Relaxed structures: MoSeTe

Biaxial strain was applied to MoSeTe in the (0001) plane. Positive strain is tensile. The atoms and the rest of the lattice relaxed, so that the only stress is the imposed one.

MoSeTe (P-6m2), -0.75% biaxial strain in the (0001) plane, relaxed in PBE+D3(BJ) (VASP):
{"group": "P-6m2", "cell": {"a": 3.358, "c": 13.251}, "sites": [["Mo", "1a", 0, 0, 0], ["Mo", "1d", "1/3", "2/3", 0.5], ["Se", "2g", 0, 0, 0.3756], ["Te", "2h", "1/3", "2/3", 0.1414]]}

MoSeTe (P-6m2), -1.5% biaxial strain in the (0001) plane, relaxed in PBE+D3(BJ) (VASP):
{"group": "P-6m2", "cell": {"a": 3.333, "c": 13.295}, "sites": [["Mo", "1a", 0, 0, 0], ["Mo", "1d", "1/3", "2/3", 0.5], ["Se", "2g", 0, 0, 0.3753], ["Te", "2h", "1/3", "2/3", 0.1417]]}

MoSeTe (P-6m2), -2.25% biaxial strain in the (0001) plane, relaxed in PBE+D3(BJ) (VASP):
{"group": "P-6m2", "cell": {"a": 3.307, "c": 13.34}, "sites": [["Mo", "1a", 0, 0, 0], ["Mo", "1d", "1/3", "2/3", 0.5], ["Se", "2g", 0, 0, 0.3751], ["Te", "2h", "1/3", "2/3", 0.142]]}

MoSeTe (P-6m2), -2.25% biaxial strain in the (0001) plane, other dimensions held, relaxed in PBE+D3(BJ) (VASP):
{"group": "P-6m2", "cell": {"a": 3.307, "c": 13.207}, "sites": [["Mo", "1a", 0, 0, 0], ["Mo", "1d", "1/3", "2/3", 0.5], ["Se", "2g", 0, 0, 0.374], ["Te", "2h", "1/3", "2/3", 0.1432]]}
